Relaxed structures: Ga2S2Te

Biaxial strain was applied to Ga2S2Te in the (110) plane. Positive strain is tensile. The atoms and the rest of the lattice relaxed, so that the only stress is the imposed one.

Ga2S2Te (I41md), relaxed in MS0 (VASP):
{"group": "I4_1md", "cell": {"a": 7.181, "c": 10.232}, "sites": [["Ga", "8b", 0, 0.2786, 0], ["S", "8b", 0, 0.2379, 0.7772], ["Te", "4a", 0, 0, 0.1571]]}

Ga2S2Te (I41md), -0.75% biaxial strain in the (110) plane, relaxed in r2SCAN (our DFT code):
{"group": "Fdd2", "cell": {"a": 10.02, "b": 10.147, "c": 10.151}, "sites": [["Ga", "16b", 0.1108, 0.1111, 0.2499], ["S", "16b", 0.1213, 0.3814, 0.7241], ["Te", "8a", 0, 0, 0.8403]]}

Ga2S2Te (I41md), -0.75% biaxial strain in the (110) plane, relaxed in PBEsol (GPAW):
{"group": "Fdd2", "cell": {"a": 9.935, "b": 10.064, "c": 10.081}, "sites": [["Ga", "16b", 0.1114, 0.1117, 0.2494], ["S", "16b", 0.124, 0.3789, 0.7271], ["Te", "8a", 0, 0, 0.8354]]}

Ga2S2Te (I41md), +0.75% biaxial strain in the (110) plane, relaxed in r2SCAN (our DFT code):
{"group": "Fdd2", "cell": {"a": 10.046, "b": 10.172, "c": 10.305}, "sites": [["Ga", "16b", 0.1109, 0.111, 0.0003], ["S", "16b", 0.121, 0.3816, 0.4721], ["Te", "8a", 0, 0, 0.5935]]}

Ga2S2Te (I41md), +0.75% biaxial strain in the (110) plane, relaxed in PBEsol (our DFT code):
{"group": "Fdd2", "cell": {"a": 9.941, "b": 10.066, "c": 10.177}, "sites": [["Ga", "16b", 0.1112, 0.3886, 0.4998], ["S", "16b", 0.1228, 0.1201, 0.0254], ["Te", "8a", 0, 0, 0.4112]]}

Ga2S2Te (I41md), +0.75% biaxial strain in the (110) plane, relaxed in MS0 (VASP):
{"group": "Fdd2", "cell": {"a": 10.046, "b": 10.227, "c": 10.31}, "sites": [["Ga", "16b", 0.1127, 0.3894, 0.4992], ["S", "16b", 0.1197, 0.1179, 0.0282], ["Te", "8a", 0, 0, 0.4067]]}

Ga2S2Te (I41md), +1.5% biaxial strain in the (110) plane, relaxed in r2SCAN (our DFT code):
{"group": "Fdd2", "cell": {"a": 9.996, "b": 10.247, "c": 10.381}, "sites": [["Ga", "16b", 0.1107, 0.3889, 0.4995], ["S", "16b", 0.1221, 0.117, 0.0289], ["Te", "8a", 0, 0, 0.4048]]}

Ga2S2Te (I41md), +1.5% biaxial strain in the (110) plane, relaxed in PBEsol (our DFT code):
{"group": "Fdd2", "cell": {"a": 9.891, "b": 10.141, "c": 10.253}, "sites": [["Ga", "16b", 0.1111, 0.1115, 0.0004], ["S", "16b", 0.124, 0.3814, 0.4735], ["Te", "8a", 0, 0, 0.5905]]}

Ga2S2Te (I41md), +1.5% biaxial strain in the (110) plane, relaxed in MS0 (VASP):
{"group": "Fdd2", "cell": {"a": 10.002, "b": 10.303, "c": 10.387}, "sites": [["Ga", "16b", 0.1128, 0.3896, 0.4989], ["S", "16b", 0.1206, 0.1168, 0.0293], ["Te", "8a", 0, 0, 0.4051]]}

Ga2S2Te (I41md), +1.5% biaxial strain in the (110) plane, other dimensions held, relaxed in r2SCAN (our DFT code):
{"group": "Fdd2", "cell": {"a": 10.096, "b": 10.247, "c": 10.381}, "sites": [["Ga", "16b", 0.1107, 0.3891, 0.4997], ["S", "16b", 0.1204, 0.1174, 0.029], ["Te", "8a", 0, 0, 0.4042]]}

Ga2S2Te (I41md), +1.5% biaxial strain in the (110) plane, other dimensions held, relaxed in PBEsol (our DFT code):
{"group": "Fdd2", "cell": {"a": 9.992, "b": 10.141, "c": 10.253}, "sites": [["Ga", "16b", 0.1111, 0.1112, 0.0002], ["S", "16b", 0.1222, 0.3809, 0.4734], ["Te", "8a", 0, 0, 0.5912]]}

Ga2S2Te (I41md), +1.5% biaxial strain in the (110) plane, other dimensions held, relaxed in MS0 (VASP):
{"group": "Fdd2", "cell": {"a": 10.151, "b": 10.303, "c": 10.387}, "sites": [["Ga", "16b", 0.1108, 0.3891, 0.4997], ["S", "16b", 0.1193, 0.1167, 0.0293], ["Te", "8a", 0, 0, 0.4036]]}
